Relaxed structures: TiNbN2

In TiNbN2, every Ti atom was replaced by Zr, Mo or Hf. Each began in the structure of TiNbN2, and the atoms and the lattice relaxed within its symmetry.

HfNbN2 (P3m1), held on the lattice of TiNbN2, relaxed in LDA (VASP):
{"group": "P3m1", "cell": {"a": 3.145, "c": 5.653}, "sites": [["Hf", "1b", "1/3", "2/3", 0.0164], ["N", "1b", "1/3", "2/3", 0.3643], ["N", "1c", "2/3", "1/3", 0.8658], ["Nb", "1c", "2/3", "1/3", 0.5235]]}
